Relaxed structures: GaAl4As5

In GaAl4As5, every As atom was replaced by P or Sb. Each began in the structure of GaAl4As5, and the atoms and the lattice relaxed within its symmetry.

GaAl4P5 (Imm2), held on the lattice of GaAl4As5, relaxed in PBEsol (VASP):
{"group": "Imm2", "cell": {"a": 4.019, "b": 20.076, "c": 5.672}, "sites": [["Al", "4d", 0, 0.1999, 0.0002], ["Al", "4d", 0, 0.4001, 0], ["Ga", "2a", 0, 0, 0.9999], ["P", "2b", 0, 0.5, 0.7499], ["P", "4d", 0, 0.0999, 0.7497], ["P", "4d", 0, 0.3, 0.7501]]}
